Crystal record: CuBiN2 (I-42d)

This crystal was built from CuPN2 (I-42d) by replacing P by Bi.

LDA: plane-wave DFT (VASP), gave the structure
PET-MAD-S 1.6: machine-learned potential, relaxed for itself

Computing times, on virtual CPUs of a shared server
Method | k-points | One run
LDA (VASP) | 11×11×11 | 5 min on 2 CPUs
r2SCAN+rVV10 (VASP) | 11×11×11 | 11 min on 12 CPUs
PET-MAD-S 1.6 | n/a | under 1 s on 1 CPU
One run is the wall time to compute the 8-atom cell from scratch, at fixed geometry with those k-points, plus any analysis of its bands, orbitals and charges, which differs between methods.

The density of states is a broadened average over interpolated bands, and can be 20% or more from the value at the Fermi level itself.

data_CuBiN2
_symmetry_space_group_name_H-M 'I-42d'
_symmetry_Int_Tables_number 122
_cell_length_a 4.728
_cell_length_b 4.728
_cell_length_c 10.038
_cell_angle_alpha 90
_cell_angle_beta 90
_cell_angle_gamma 90
loop_
_atom_site_label
_atom_site_fract_x
_atom_site_fract_y
_atom_site_fract_z
N1 0.25 0.2037 0.375
Bi1 0 0 0
Cu1 0 0 0.5

Formation energy (eV/atom): LDA gives 0.603, PET-MAD-S 1.6 gives 0.828
Volume per atom (Å³): LDA gives 14.03, PET-MAD-S 1.6 gives 14.49
Bulk modulus (GPa): PET-MAD-S 1.6 gives 122
Density of states at E_F (states/eV per atom): LDA gives 0.44

It has no band gap in LDA, and the states at the Fermi level are mainly N p and Cu d.

At 0 K, PET-MAD-S 1.6 finds no imaginary vibration in a supercell of 64 atoms. In LDA it is unstable against its elements.